Relaxed structures: Pt2Ag3

One point defect at a time was put into Pt2Ag3: Ag vacancy (site 2 of 3); Ag vacancy (site 3 of 3). The perfect cell has 30 atoms. Its lattice was held, and the atoms relaxed.

A neutral Ag vacancy (site 2 of 3) in Pt2Ag3 (P2/m), 30-atom cell, relaxed in r2SCAN:
29
Lattice="6.9662 0 0.0158 0 8.4102 0 -2.3657 0 8.3558" pbc="T T T"
Pt 6.945 5.607 0.025
Ag 4.619 4.196 0.873
Ag 4.619 7.018 0.873
Ag 4.795 1.402 1.027
Ag 2.265 0.028 1.694
Ag 2.265 2.775 1.694
Ag 2.256 5.607 1.676
Ag -0.108 4.125 2.46
Ag -0.108 7.089 2.46
Pt 4.522 5.607 3.437
Pt 4.542 0.009 3.478
Pt 4.542 2.794 3.478
Pt 2.293 1.402 4.194
Pt 2.285 4.193 4.175
Pt 2.285 7.021 4.175
Pt 0.063 0.038 4.859
Pt 0.063 2.766 4.859
Pt 0.058 5.607 4.87
Ag 4.711 1.402 5.9
Ag 4.69 4.211 5.885
Ag 4.69 7.003 5.885
Ag 2.313 0.007 6.708
Ag 2.313 2.797 6.708
Ag 2.296 5.607 6.676
Ag -0.004 1.402 7.524
Ag -0.046 4.204 7.482
Ag -0.046 7.01 7.482
Pt -2.351 0.015 8.35
Pt -2.351 2.789 8.35

A neutral Ag vacancy (site 2 of 3) in Pt2Ag3 (P2/m), 30-atom cell, relaxed in PBEsol:
29
Lattice="6.8975 0 0.0183 0 8.3455 0 -2.3393 0 8.2612" pbc="T T T"
Pt 0.013 0.016 0
Pt 0.013 2.766 0
Pt 6.879 5.564 0.029
Ag 4.578 4.163 0.866
Ag 4.578 6.964 0.866
Ag 4.725 1.391 0.991
Ag 2.249 0.027 1.675
Ag 2.249 2.755 1.675
Ag 2.243 5.564 1.657
Ag -0.089 4.1 2.437
Ag -0.089 7.027 2.437
Pt 4.516 0.01 3.424
Pt 4.516 2.772 3.424
Pt 4.497 5.564 3.389
Pt 2.274 1.391 4.147
Pt 2.267 4.161 4.13
Pt 2.267 6.966 4.13
Pt 0.052 0.035 4.82
Pt 0.052 2.746 4.82
Pt 0.048 5.564 4.833
Ag 4.65 1.391 5.832
Ag 4.633 4.177 5.821
Ag 4.633 6.951 5.821
Ag 2.288 0.006 6.634
Ag 2.288 2.776 6.634
Ag 2.274 5.564 6.606
Ag -0.008 1.391 7.436
Ag -0.043 4.171 7.4
Ag -0.043 6.957 7.4

A neutral Ag vacancy (site 3 of 3) in Pt2Ag3 (P2/m), 30-atom cell, relaxed in r2SCAN:
29
Lattice="6.9662 0 0.0158 0 8.4102 0 -2.3657 0 8.3558" pbc="T T T"
Pt 6.952 0.012 0.025
Pt 6.952 2.791 0.025
Ag 4.603 1.402 0.859
Ag 4.633 4.198 0.87
Ag 4.633 7.016 0.87
Ag 2.277 0.012 1.65
Ag 2.277 2.791 1.65
Ag 2.294 5.607 1.653
Ag -0.102 1.402 2.476
Ag -0.09 4.209 2.481
Ag -0.09 7.004 2.481
Pt 4.533 5.607 3.445
Pt 4.524 0.012 3.466
Pt 4.524 2.792 3.466
Pt 2.303 1.402 4.188
Pt 2.305 4.209 4.188
Pt 2.305 7.004 4.188
Pt 0.086 0.003 4.909
Pt 0.086 2.801 4.909
Pt 0.069 5.607 4.932
Ag 4.682 4.199 5.89
Ag 4.682 7.015 5.89
Ag 4.862 1.402 5.989
Ag 2.295 0.028 6.691
Ag 2.295 2.775 6.691
Ag 2.28 5.607 6.71
Ag -0.052 4.11 7.485
Ag -0.052 7.104 7.485
Pt -2.353 5.607 8.345

A neutral Ag vacancy (site 3 of 3) in Pt2Ag3 (P2/m), 30-atom cell, relaxed in PBEsol:
29
Lattice="6.8975 0 0.0183 0 8.3455 0 -2.3393 0 8.2612" pbc="T T T"
Pt 6.89 0.014 0.024
Pt 6.89 2.768 0.024
Ag 4.565 1.391 0.851
Ag 4.592 4.166 0.86
Ag 4.592 6.962 0.86
Ag 2.263 0.013 1.632
Ag 2.263 2.769 1.632
Ag 2.278 5.564 1.637
Ag -0.082 1.391 2.451
Ag -0.072 4.175 2.455
Ag -0.072 6.952 2.455
Pt 4.497 0.009 3.414
Pt 4.497 2.773 3.414
Pt 4.505 5.564 3.399
Pt 2.282 1.391 4.143
Pt 2.281 4.175 4.142
Pt 2.281 6.952 4.142
Pt 0.068 0.005 4.871
Pt 0.068 2.776 4.871
Pt 0.053 5.564 4.889
Ag 4.624 4.166 5.825
Ag 4.624 6.961 5.825
Ag 4.771 1.391 5.906
Ag 2.268 0.027 6.62
Ag 2.268 2.755 6.62
Ag 2.259 5.564 6.634
Ag -0.049 4.09 7.404
Ag -0.049 7.038 7.404
Pt -2.327 5.564 8.251
